Relaxed structures: Mg2PtO4

In Mg2PtO4, one Mg atom in 8 (4-fold site) was replaced by Ag or Sb. All runs used one cell of 28 atoms, in which the atoms and the lattice relaxed.

Mg2PtO4 (Imma), relaxed in LDA (VASP):
{"group": "Imma", "cell": {"a": 5.868, "b": 6.101, "c": 8.418}, "sites": [["Mg", "4c", 0.25, 0.25, 0.25], ["Mg", "4e", 0, 0.25, 0.8574], ["O", "8h", 0, 0.0209, 0.261], ["O", "8i", 0.225, 0.25, 0.4981], ["Pt", "4b", 0, 0, 0.5]]}

Ag substituting for Mg (4-fold site) in Mg2PtO4 (Imma), 1 in 8, spin-polarized, relaxed in LDA (VASP):
28
Lattice="-5.9188 0 0 0 -6.1132 0 0 0 8.5379" pbc="T T T"
Mg 0 -4.585 1.257
O -2.959 -2.824 1.918
O -2.959 -0.233 1.918
Mg -4.477 -1.528 2.14
Mg -1.441 -1.528 2.14
O 0 -2.942 2.282
O 0 -0.115 2.282
Ag -2.959 -4.585 3.038
O -4.588 -1.528 4.243
O -1.331 -1.528 4.243
Pt 0 -6.112 4.307
Pt 0 -3.058 4.307
O -4.65 -4.585 4.394
O -1.269 -4.585 4.394
Mg -2.959 -1.528 5.45
O 0 -5.992 6.316
O 0 -3.178 6.316
Mg -4.44 -4.585 6.423
Mg -1.479 -4.585 6.423
O -2.959 -5.985 6.493
O -2.959 -3.185 6.493
Mg 0 -1.528 7.307
O -4.287 -4.585 8.514
O -1.632 -4.585 8.514
Pt -2.959 -3.047 8.5
O -4.291 -1.528 8.515
O -1.627 -1.528 8.515
Pt -2.959 -0.01 8.5

Sb substituting for Mg (4-fold site) in Mg2PtO4 (Imma), 1 in 8, relaxed in LDA (VASP):
28
Lattice="-6.0075 0 0 0 -6.1675 0 0 0 8.4821" pbc="T T T"
Mg 0 -4.626 1.155
O -3.004 -2.904 1.959
O -3.004 -0.18 1.959
Mg -4.566 -1.542 2.096
Mg -1.441 -1.542 2.096
O 0 -2.981 2.227
O 0 -0.103 2.227
Sb -3.004 -4.626 3.121
O -4.654 -1.542 4.196
O -1.354 -1.542 4.196
Pt 0 -3.07 4.278
Pt 0 -0.014 4.278
O -4.73 -4.626 4.358
O -1.278 -4.626 4.358
Mg -3.004 -1.542 5.414
O 0 -6.038 6.295
O 0 -3.213 6.295
O -3.004 -6.028 6.419
Mg -4.516 -4.626 6.415
Mg -1.492 -4.626 6.415
O -3.004 -3.223 6.419
Mg 0 -1.542 7.276
Pt -3.004 -3.066 8.431
Pt -3.004 -0.018 8.431
O -4.338 -4.626 8.47
O -1.67 -4.626 8.47
O -4.363 -1.542 8.471
O -1.645 -1.542 8.471
